Relaxed structures: Sc2InGaO6

A uniaxial stress strained Sc2InGaO6 along [11-20]. Positive strain is tensile. The atoms and the rest of the lattice relaxed, so that the only stress is the imposed one.

Sc2InGaO6 (R3), -2.4% uniaxial strain along [11-20], relaxed in PBEsol (VASP):
10
Lattice="2.5832 -4.7718 -1.5524 0.0103 -4.7523 3.0611 -2.5626 -4.7608 -1.5524" pbc="T T T"
O -0.879 -5.974 -1.786
O 1.051 -8.273 -1.517
O -1.757 -8.263 -0.215
Sc 0.036 -12.225 -0.051
Sc 0.026 -9.2 -0.013
In -0.001 -5.157 -0.031
Ga -0.004 -2.124 0.011
O 1.942 -5.972 0.065
O 0.739 -8.281 1.653
O -0.999 -5.956 1.667

Sc2InGaO6 (R3), -1.2% uniaxial strain along [11-20], relaxed in PBEsol (VASP):
10
Lattice="2.6096 -4.7499 -1.5365 0.0051 -4.7405 3.0523 -2.5994 -4.7443 -1.5365" pbc="T T T"
O -0.899 -5.948 -1.766
O 1.061 -8.243 -1.496
O -1.785 -8.238 -0.201
Sc 0.018 -12.187 -0.024
Sc 0.013 -9.164 -0.006
In 0 -5.143 -0.015
Ga -0.002 -2.115 0.005
O 1.956 -5.948 0.073
O 0.742 -8.247 1.659
O -1.027 -5.941 1.668

Sc2InGaO6 (R3), +1.2% uniaxial strain along [11-20], relaxed in PBEsol (VASP):
10
Lattice="2.6625 -4.7072 -1.5089 -0.0053 -4.716 3.0357 -2.6731 -4.7132 -1.5089" pbc="T T T"
O -0.934 -5.902 -1.728
O 1.076 -8.186 -1.459
O -1.842 -8.191 -0.176
Sc -0.018 -12.112 0.021
Sc -0.013 -9.093 0.005
In 0 -5.113 0.014
Ga 0.001 -2.094 -0.004
O 1.985 -5.901 0.084
O 0.745 -8.181 1.667
O -1.08 -5.909 1.666

Sc2InGaO6 (R3), +2.4% uniaxial strain along [11-20], relaxed in PBEsol (VASP):
10
Lattice="2.6884 -4.6868 -1.4974 -0.0112 -4.7038 3.0276 -2.7105 -4.6995 -1.4972" pbc="T T T"
O -0.951 -5.882 -1.712
O 1.08 -8.159 -1.444
O -1.873 -8.169 -0.166
Sc -0.037 -12.077 0.04
Sc -0.027 -9.059 0.009
In -0.002 -5.099 0.026
Ga 0.002 -2.084 -0.009
O 2 -5.878 0.088
O 0.745 -8.149 1.669
O -1.105 -5.894 1.664

Sc2InGaO6 (R3), +2.4% uniaxial strain along [11-20], other dimensions held, relaxed in PBEsol (VASP):
10
Lattice="2.6994 -4.728 -1.522 0 -4.728 3.044 -2.6994 -4.728 -1.522" pbc="T T T"
O -0.933 -5.928 -1.741
O 1.097 -8.22 -1.479
O -1.855 -8.22 -0.184
Sc -0.005 -12.152 0.007
Sc -0.005 -9.12 -0.008
In 0.008 -5.125 0.009
Ga 0.004 -2.098 -0.009
O 2.013 -5.924 0.077
O 0.764 -8.206 1.664
O -1.087 -5.927 1.664
